Relaxed structures: Sr2Pd4Ge3Si

In Sr2Pd4Ge3Si, one Pd atom in 16 (site 3 of 3) was replaced by Cu, Pt or Au. All runs used one cell of 40 atoms, in which the atoms and the lattice relaxed.

Sr2Pd4Ge3Si (P-4m2), relaxed in r2SCAN:
{"group": "P-4m2", "cell": {"a": 4.364, "c": 10.23}, "sites": [["Ge", "1c", 0.5, 0.5, 0.5], ["Ge", "2g", 0, 0.5, 0.8749], ["Pd", "1a", 0, 0, 0], ["Pd", "1b", 0.5, 0.5, 0], ["Pd", "2g", 0, 0.5, 0.6211], ["Si", "1d", 0, 0, 0.5], ["Sr", "2g", 0, 0.5, 0.2539]]}

Sr2Pd4Ge3Si (P-4m2), relaxed in PBEsol:
{"group": "P-4m2", "cell": {"a": 4.324, "c": 10.161}, "sites": [["Ge", "1c", 0.5, 0.5, 0.5], ["Ge", "2g", 0, 0.5, 0.8736], ["Pd", "1a", 0, 0, 0], ["Pd", "1b", 0.5, 0.5, 0], ["Pd", "2g", 0, 0.5, 0.6224], ["Si", "1d", 0, 0, 0.5], ["Sr", "2g", 0, 0.5, 0.2539]]}

Cu substituting for Pd (site 3 of 3) in Sr2Pd4Ge3Si (P-4m2), 1 in 16, relaxed in r2SCAN:
40
Lattice="0 8.694 0 -8.6891 0 0 4.3446 4.347 10.2563" pbc="T T T"
Pd -6.484 2.174 0.003
Pd -2.205 2.174 0.003
Pd 0 4.379 0.001
Pd 0 8.662 0.001
Ge -6.511 4.353 1.288
Ge -2.178 4.353 1.288
Ge -6.511 8.688 1.288
Ge -2.178 8.688 1.288
Sr 0 2.174 2.51
Sr -4.345 6.521 2.524
Sr -4.345 2.174 2.676
Sr 0 6.521 2.67
Pd -6.523 4.335 3.893
Pd -2.167 4.335 3.893
Pd -6.523 8.706 3.893
Pd -2.167 8.706 3.893
Si -4.345 4.471 5.126
Ge -6.396 6.521 5.123
Ge -2.293 6.521 5.123
Si -4.345 8.57 5.126
Si 0 4.196 5.162
Si 0 8.846 5.162
Ge -1.992 10.868 5.185
Ge 1.992 10.868 5.185
Pd 0 6.521 6.19
Pd -4.345 10.868 6.164
Pd -4.345 6.521 6.529
Cu 0 10.868 6.55
Sr -2.167 4.343 7.646
Sr 2.167 4.343 7.646
Sr -2.167 8.698 7.646
Sr 2.167 8.698 7.646
Ge 0 6.521 8.9
Ge -4.345 10.868 8.895
Ge -4.345 6.521 9.036
Ge 0 10.868 8.999
Pd 0 4.373 10.243
Pd 0 8.668 10.243
Pd -2.199 10.868 10.243
Pd 2.199 10.868 10.243

Cu substituting for Pd (site 3 of 3) in Sr2Pd4Ge3Si (P-4m2), 1 in 16, relaxed in PBEsol:
40
Lattice="0 8.624 0 -8.6164 0 0 4.3082 4.312 10.1659" pbc="T T T"
Pd -6.444 2.156 0.001
Pd -2.173 2.156 0.001
Ge -6.457 4.319 1.289
Ge -2.16 4.319 1.289
Ge -6.457 8.617 1.289
Ge -2.16 8.617 1.289
Sr 0 2.156 2.52
Sr -4.308 6.468 2.541
Sr -4.308 2.156 2.629
Sr 0 6.468 2.619
Pd -6.472 4.296 3.844
Pd -2.145 4.296 3.844
Pd -6.472 8.64 3.844
Pd -2.145 8.64 3.844
Si 0 4.226 5.114
Si -4.308 4.37 5.074
Ge -6.406 6.468 5.069
Ge -2.21 6.468 5.069
Si -4.308 8.566 5.074
Si 0 8.71 5.114
Ge -2.035 10.78 5.138
Ge 2.035 10.78 5.138
Pd 0 6.468 6.246
Pd -4.308 10.78 6.224
Pd -4.308 6.468 6.398
Cu 0 10.78 6.444
Sr -2.149 4.309 7.578
Sr 2.149 4.309 7.578
Sr -2.149 8.627 7.578
Sr 2.149 8.627 7.578
Ge 0 6.468 8.833
Ge -4.308 10.78 8.824
Ge -4.308 6.468 8.911
Ge 0 10.78 8.888
Pd 0 4.327 10.154
Pd -4.308 8.643 10.164
Pd 0 8.609 10.154
Pd -2.171 10.78 10.153
Pd 2.171 10.78 10.153
Pd -4.308 12.917 10.164

Pt substituting for Pd (site 3 of 3) in Sr2Pd4Ge3Si (P-4m2), 1 in 16, relaxed in r2SCAN:
40
Lattice="0 8.7379 0 -8.7436 0 0 4.3718 4.3689 10.1954" pbc="T T T"
Pd -6.55 2.184 0.003
Pd -2.193 2.184 0.003
Pd 0 4.376 0.004
Pd 0 8.731 0.004
Ge -6.557 4.369 1.274
Ge -2.186 4.369 1.274
Ge -6.557 8.738 1.274
Ge -2.186 8.738 1.274
Sr -4.372 2.184 2.593
Sr 0 2.184 2.581
Sr -4.372 6.553 2.577
Sr 0 6.553 2.603
Pd -6.556 4.373 3.872
Pd -2.187 4.373 3.872
Pd -6.556 8.734 3.872
Pd -2.187 8.734 3.872
Ge -6.559 2.184 5.084
Ge -2.184 2.184 5.084
Si 0 4.338 5.099
Si -4.372 4.386 5.106
Ge -6.541 6.553 5.108
Ge -2.203 6.553 5.108
Si -4.372 8.721 5.106
Si 0 8.769 5.099
Pd 0 6.553 6.305
Pd -4.372 10.922 6.316
Pt 0 10.922 6.327
Pd -4.372 6.553 6.361
Sr -2.185 4.368 7.609
Sr 2.185 4.368 7.609
Sr -2.185 8.739 7.609
Sr 2.185 8.739 7.609
Ge -4.372 6.553 8.94
Ge 0 6.553 8.915
Ge -4.372 10.922 8.918
Ge 0 10.922 8.889
Pd 0 8.743 10.189
Pd -2.182 10.922 10.188
Pd 2.182 10.922 10.188
Pd 0 13.102 10.189

Pt substituting for Pd (site 3 of 3) in Sr2Pd4Ge3Si (P-4m2), 1 in 16, relaxed in PBEsol:
40
Lattice="0 8.6567 0 -8.6615 0 0 4.3308 4.3283 10.1323" pbc="T T T"
Pd -6.493 2.164 0.002
Pd -2.168 2.164 0.002
Pd 0 4.33 0.004
Pd 0 8.655 0.004
Ge -6.496 4.328 1.281
Ge -2.165 4.328 1.281
Ge -6.496 8.657 1.281
Ge -2.165 8.657 1.281
Sr -4.331 2.164 2.571
Sr 0 2.164 2.573
Sr -4.331 6.492 2.569
Sr 0 6.492 2.58
Pd -6.494 4.333 3.832
Pd -2.167 4.333 3.832
Pd -6.494 8.652 3.832
Pd -2.167 8.652 3.832
Ge -6.484 2.164 5.051
Ge -2.177 2.164 5.051
Si -4.331 4.333 5.074
Si 0 4.314 5.066
Ge -6.491 6.492 5.076
Ge -2.17 6.492 5.076
Si -4.331 8.652 5.074
Si 0 8.671 5.066
Pd -4.331 6.492 6.318
Pd 0 6.492 6.297
Pd -4.331 10.821 6.307
Pt 0 10.821 6.288
Sr -2.164 4.326 7.56
Sr 2.164 4.326 7.56
Sr -2.164 8.659 7.56
Sr 2.164 8.659 7.56
Ge 0 10.821 8.826
Ge -4.331 6.492 8.862
Ge 0 6.492 8.851
Ge -4.331 10.821 8.856
Pd 0 8.662 10.128
Pd -2.159 10.821 10.128
Pd 2.159 10.821 10.128
Pd 0 12.98 10.128

Au substituting for Pd (site 3 of 3) in Sr2Pd4Ge3Si (P-4m2), 1 in 16, relaxed in r2SCAN:
40
Lattice="0 8.745 0 -8.7421 0 0 4.371 4.3725 10.2539" pbc="T T T"
Pd -4.371 0.008 0.011
Pd -4.371 4.365 0.011
Pd -6.563 6.559 0.012
Pd -2.179 6.559 0.012
Ge -6.56 4.368 1.283
Ge -2.182 4.368 1.283
Ge -6.56 8.749 1.283
Ge -2.182 8.749 1.283
Sr -4.371 2.186 2.547
Sr 0 2.186 2.642
Sr -4.371 6.559 2.628
Sr 0 6.559 2.55
Pd -6.557 4.378 3.886
Pd -2.185 4.378 3.886
Pd -6.557 8.74 3.886
Pd -2.185 8.74 3.886
Ge -6.441 2.186 5.09
Ge -2.301 2.186 5.09
Si -4.371 4.321 5.125
Si 0 4.488 5.097
Ge -2.137 6.559 5.127
Ge 2.137 6.559 5.127
Si 0 8.629 5.097
Si -4.371 8.796 5.125
Pd -4.371 6.559 6.292
Au 0 10.931 6.323
Pd 0 6.559 6.445
Pd -4.371 10.931 6.455
Sr -2.182 4.369 7.652
Sr 2.182 4.369 7.652
Sr -2.182 8.749 7.652
Sr 2.182 8.749 7.652
Ge -4.371 6.559 8.934
Ge 0 6.559 9.001
Ge -4.371 10.931 9.005
Ge 0 10.931 9.038
Pd 4.371 4.395 10.252
Pd -2.208 6.559 10.252
Pd 2.208 6.559 10.252
Pd 4.371 8.722 10.252

Au substituting for Pd (site 3 of 3) in Sr2Pd4Ge3Si (P-4m2), 1 in 16, relaxed in PBEsol:
40
Lattice="0 8.6657 0 -8.6623 0 0 4.3311 4.3328 10.1797" pbc="T T T"
Pd -4.331 0.013 0.01
Pd -4.331 4.32 0.01
Pd -6.509 6.499 0.011
Pd -2.154 6.499 0.011
Ge -6.499 4.33 1.288
Ge -2.163 4.33 1.288
Ge -6.499 8.669 1.288
Ge -2.163 8.669 1.288
Sr -4.331 2.166 2.549
Sr 0 2.166 2.605
Sr -4.331 6.499 2.596
Sr 0 6.499 2.551
Pd -6.497 4.338 3.844
Pd -2.165 4.338 3.844
Pd -6.497 8.661 3.844
Pd -2.165 8.661 3.844
Ge -6.417 2.166 5.053
Ge -2.245 2.166 5.053
Si -4.331 4.312 5.088
Si 0 4.414 5.059
Ge -2.146 6.499 5.09
Ge 2.146 6.499 5.09
Si 0 8.584 5.059
Si -4.331 8.686 5.088
Pd -4.331 6.499 6.301
Au 0 10.832 6.339
Pd 0 6.499 6.372
Pd -4.331 10.832 6.38
Sr -2.164 4.331 7.597
Sr 2.164 4.331 7.597
Sr -2.164 8.667 7.597
Sr 2.164 8.667 7.597
Ge -4.331 6.499 8.87
Ge 0 6.499 8.907
Ge -4.331 10.832 8.91
Ge 0 10.832 8.965
Pd 4.331 4.348 10.179
Pd -2.18 6.499 10.178
Pd 2.18 6.499 10.178
Pd 4.331 8.651 10.179
